Relaxed structures: Ba2ZrTiO6

In Ba2ZrTiO6, every Ba atom was replaced by Ca or Sr. Each began in the structure of Ba2ZrTiO6, and the atoms and the lattice relaxed within its symmetry.

Ba2ZrTiO6 (Pmm2), unstable to distortion according to a learned potential, relaxed in PBEsol+U (SIESTA):
{"group": "Pmm2", "cell": {"a": 4.112, "b": 8.162, "c": 4.121}, "sites": [["Ba", "2h", 0.5, 0.2584, 0.4242], ["O", "1a", 0, 0, 0.4285], ["O", "1b", 0, 0.5, 0.4383], ["O", "1c", 0.5, 0, 0.9284], ["O", "1d", 0.5, 0.5, 0.9299], ["O", "2g", 0, 0.2599, 0.9328], ["Ti", "1b", 0, 0.5, 0.9133], ["Zr", "1a", 0, 0, 0.9276]]}

Ca2ZrTiO6 (Pmm2), unstable to distortion according to a learned potential, relaxed in PBE (VASP):
{"group": "Pmm2", "cell": {"a": 3.908, "b": 7.769, "c": 4.531}, "sites": [["Ca", "2h", 0.5, 0.2609, 0.2956], ["O", "1a", 0, 0, 0.4602], ["O", "1b", 0, 0.5, 0.4843], ["O", "1c", 0.5, 0, 0.0153], ["O", "1d", 0.5, 0.5, 0.9727], ["O", "2g", 0, 0.2616, 0.995], ["Ti", "1b", 0, 0.5, 0.8757], ["Zr", "1a", 0, 0, 0.8907]]}

Ca2ZrTiO6 (Pmm2), unstable to distortion according to a learned potential, relaxed in PBEsol+U (SIESTA) (doubtful: it relaxed to a cell whose proportions differ from the given one's by over 8%):
{"group": "Pmm2", "cell": {"a": 3.945, "b": 7.865, "c": 4.206}, "sites": [["Ca", "2h", 0.5, 0.2621, 0.3197], ["O", "1a", 0, 0, 0.4444], ["O", "1b", 0, 0.5, 0.4536], ["O", "1c", 0.5, 0, 0.014], ["O", "1d", 0.5, 0.5, 0.961], ["O", "2g", 0, 0.2605, 0.9841], ["Ti", "1b", 0, 0.5, 0.8895], ["Zr", "1a", 0, 0, 0.91]]}

Sr2ZrTiO6 (Pmm2), unstable to distortion according to a learned potential, relaxed in PBEsol+U (SIESTA):
{"group": "Pmm2", "cell": {"a": 4.044, "b": 8.032, "c": 4.058}, "sites": [["O", "1a", 0, 0, 0.4327], ["O", "1b", 0, 0.5, 0.4302], ["O", "1c", 0.5, 0, 0.9543], ["O", "1d", 0.5, 0.5, 0.9276], ["O", "2g", 0, 0.2601, 0.9356], ["Sr", "2h", 0.5, 0.2615, 0.4117], ["Ti", "1b", 0, 0.5, 0.914], ["Zr", "1a", 0, 0, 0.9266]]}

Sr2ZrTiO6 (Pmm2), held on the lattice of Ba2ZrTiO6, relaxed in PBEsol+U (SIESTA):
{"group": "Pmm2", "cell": {"a": 4.112, "b": 8.162, "c": 4.121}, "sites": [["O", "1a", 0, 0, 0.4359], ["O", "1b", 0, 0.5, 0.4401], ["O", "1c", 0.5, 0, 0.9594], ["O", "1d", 0.5, 0.5, 0.934], ["O", "2g", 0, 0.2605, 0.9459], ["Sr", "2h", 0.5, 0.2621, 0.3943], ["Ti", "1b", 0, 0.5, 0.9037], ["Zr", "1a", 0, 0, 0.9265]]}
